Relaxed structures: In2GaP3

A uniaxial stress strained In2GaP3 along [001]. Positive strain is tensile. Indices refer to the conventional cell of the ordered crystal (Imm2). The atoms and the rest of the lattice relaxed, so that the only stress is the imposed one.

In2GaP3 (Imm2), -0.8% uniaxial strain along [001], relaxed in r2SCAN (VASP):
{"group": "Imm2", "cell": {"a": 4.067, "b": 12.224, "c": 5.724}, "sites": [["Ga", "2a", 0, 0, 0.0015], ["In", "4d", 0, 0.336, 0.0003], ["P", "2b", 0, 0.5, 0.2762], ["P", "4d", 0, 0.1587, 0.2359]]}

In2GaP3 (Imm2), -0.8% uniaxial strain along [001], relaxed in PBEsol (VASP):
{"group": "Imm2", "cell": {"a": 4.054, "b": 12.181, "c": 5.698}, "sites": [["Ga", "2a", 0, 0, 0.0012], ["In", "4d", 0, 0.336, 0.0004], ["P", "2b", 0, 0.5, 0.2761], ["P", "4d", 0, 0.1589, 0.236]]}

In2GaP3 (Imm2), -1.6% uniaxial strain along [001], relaxed in r2SCAN (VASP):
{"group": "Imm2", "cell": {"a": 4.079, "b": 12.26, "c": 5.678}, "sites": [["Ga", "2a", 0, 0, 0.9985], ["In", "4d", 0, 0.3359, 0.9997], ["P", "2b", 0, 0.5, 0.7237], ["P", "4d", 0, 0.1587, 0.7642]]}

In2GaP3 (Imm2), -1.6% uniaxial strain along [001], relaxed in PBEsol (VASP):
{"group": "Imm2", "cell": {"a": 4.065, "b": 12.215, "c": 5.652}, "sites": [["Ga", "2a", 0, 0, 0.9989], ["In", "4d", 0, 0.3359, 0.9996], ["P", "2b", 0, 0.5, 0.7237], ["P", "4d", 0, 0.1589, 0.7641]]}

In2GaP3 (Imm2), -2.4% uniaxial strain along [001], relaxed in r2SCAN (VASP):
{"group": "Imm2", "cell": {"a": 4.09, "b": 12.293, "c": 5.632}, "sites": [["Ga", "2a", 0, 0, 0.9985], ["In", "4d", 0, 0.3359, 0.9997], ["P", "2b", 0, 0.5, 0.7236], ["P", "4d", 0, 0.1588, 0.7643]]}

In2GaP3 (Imm2), -2.4% uniaxial strain along [001], relaxed in PBEsol (VASP):
{"group": "Imm2", "cell": {"a": 4.077, "b": 12.251, "c": 5.606}, "sites": [["Ga", "2a", 0, 0, 0.9989], ["In", "4d", 0, 0.3359, 0.9996], ["P", "2b", 0, 0.5, 0.7236], ["P", "4d", 0, 0.1589, 0.7642]]}

In2GaP3 (Imm2), -2.4% uniaxial strain along [001], relaxed in LDA (CP2K):
{"group": "Imm2", "cell": {"a": 4.051, "b": 12.173, "c": 5.571}, "sites": [["Ga", "2a", 0, 0, 0.9991], ["In", "4d", 0, 0.3358, 0.9995], ["P", "2b", 0, 0.5, 0.7237], ["P", "4d", 0, 0.1588, 0.7641]]}

In2GaP3 (Imm2), -2.4% uniaxial strain along [001], other dimensions held, relaxed in r2SCAN (VASP):
{"group": "Imm2", "cell": {"a": 4.058, "b": 12.186, "c": 5.632}, "sites": [["Ga", "2a", 0, 0, 0.999], ["In", "4d", 0, 0.3359, 0.9996], ["P", "2b", 0, 0.5, 0.7234], ["P", "4d", 0, 0.1587, 0.7642]]}

In2GaP3 (Imm2), -2.4% uniaxial strain along [001], other dimensions held, relaxed in PBEsol (VASP):
{"group": "Imm2", "cell": {"a": 4.042, "b": 12.148, "c": 5.606}, "sites": [["Ga", "2a", 0, 0, 0.0008], ["In", "4d", 0, 0.336, 0.0006], ["P", "2b", 0, 0.5, 0.2766], ["P", "4d", 0, 0.1588, 0.2357]]}
